Crystal record: Pd4Bi4TeSe3 (R3)

This crystal was built from PdSbSe (P213) by replacing Sb by Bi, then replacing 25% of the Se by Te in an ordered pattern.

Method
The geometry is from r2SCAN (VASP, 450 eV cutoff) under symmetry constraints. Values from PBEsol (VASP) and the machine-learned potential PET-MAD-S 1.6 follow a separate relaxation.

Computing times, on virtual CPUs of a shared Intel Xeon server
Method | k-points | One run
r2SCAN (VASP) | 5×5×5 | 4.2 min on 2 CPUs
PBEsol (VASP) | 5×5×5 | 4.3 min on 1 CPU
SCAN (VASP) | 5×5×5 | 6.5 min on 2 CPUs
PET-MAD-S 1.6 | n/a | under 1 s on 1 CPU
One run is the wall time to compute the 12-atom cell from scratch, at fixed geometry with those k-points, plus any analysis of its bands, orbitals and charges, which differs between methods.

The density of states is a broadened average over interpolated bands, and can be 20% or more from the value at the Fermi level itself.

Properties
Property | Method and value
Formation energy (eV/atom) | r2SCAN gives −0.383, PBEsol gives −0.379, PET-MAD-S 1.6 gives −0.396
Volume per atom (Å³) | r2SCAN gives 23.55, PBEsol gives 22.72, PET-MAD-S 1.6 gives 23.65
Bulk modulus (GPa) | PET-MAD-S 1.6 gives 77
Density of states within 0.4 eV of E_F (states/eV per atom) | r2SCAN gives 0.40, PBEsol gives 0.41

It has no band gap in r2SCAN.

Stability
At 0 K, PET-MAD-S 1.6 finds no imaginary vibration at the zone centre. Its r2SCAN energy of mixing from PdBiSe and PdBiTe in the P213 structure is +8 meV/atom.

Structure
data_Pd4Bi4TeSe3
_symmetry_space_group_name_H-M 'R3'
_symmetry_Int_Tables_number 146
_cell_length_a 9.303
_cell_length_b 9.303
_cell_length_c 11.314
_cell_angle_alpha 90
_cell_angle_beta 90
_cell_angle_gamma 120
loop_
_atom_site_label
_atom_site_fract_x
_atom_site_fract_y
_atom_site_fract_z
Te1 0 0 0.3725
Se1 0.4199 0.0791 0.2102
Pd1 0.1588 0.3365 0.0808
Pd2 0 0 0.7611
Bi1 0.3333 0.417 0.2935
Bi2 0 0 0.113